Computed properties of PbZn3Te4 (P3m1)

PbZn3Te4 was modelled from CdZn3Te4 (P3m1; itself made from ZnTe by substitution) by replacing Cd by Pb.

How was it computed?
We optimised the atoms and lattice with plane-wave PBE in VASP, keeping the symmetry. We then ran the hybrid HSE06@PBE (GPAW) and r2SCAN+D3(BJ) (GPAW) on the result. For comparison we relaxed it with the machine-learned potential SevenNet-l3i5+D3(BJ).

Computing times, on virtual CPUs of a shared server
Method | k-points | One run
PBE (VASP) | 6×6×2 | not given
r2SCAN+D3(BJ) (GPAW) | 6×6×2 | 5.2 min on 2 CPUs
HSE06@PBE (GPAW) | 4×4×1 | 87 s on 2 CPUs
SevenNet-l3i5+D3(BJ) | n/a | under 1 s on 1 CPU
One run is the wall time to compute the 8-atom cell from scratch, at fixed geometry with those k-points, plus any analysis of its bands, orbitals and charges, which differs between methods.

A machine-learned potential finds that this structure, once disturbed, distorts and gains at least 39 meV per atom. Spin-orbit coupling is left out of the properties listed below, though the crystal holds Pb and Te.

Where are the atoms?
Trigonal, P3m1 (No. 156), with a = 4.408 Å, c = 15.868 Å
Zn 1a (0, 0, 0.9755), 1a (0, 0, 0.5262), 1b (1/3, 2/3, 0.7512)
Pb 1b (1/3, 2/3, 0.2547)
Te 1a (0, 0, 0.1478), 1b (1/3, 2/3, 0.4716), 1a (0, 0, 0.6988), 1b (1/3, 2/3, 0.9242)

Zn has 4 Te at 2.67 to 2.74 Å.

What does the calculation predict?
Property | Method and value
Band gap (eV) | PBE gives 0.79, HSE06@PBE gives 1.41, r2SCAN+D3(BJ) gives 1.00
Formation energy (eV/atom) | PBE gives −0.370, SevenNet-l3i5+D3(BJ) gives −0.315
Volume per atom (Å³) | PBE gives 33.38, SevenNet-l3i5+D3(BJ) gives 31.87
Harmonic-mean electron mass (m_e) | PBE gives 0.542
Harmonic-mean hole mass (m_e) | PBE gives 0.36

In PBE the gap is indirect; the valence edge is mainly Te p.

What is known of its stability?
At 0 K, SevenNet-l3i5+D3(BJ) finds a vibration that is very soft or unstable.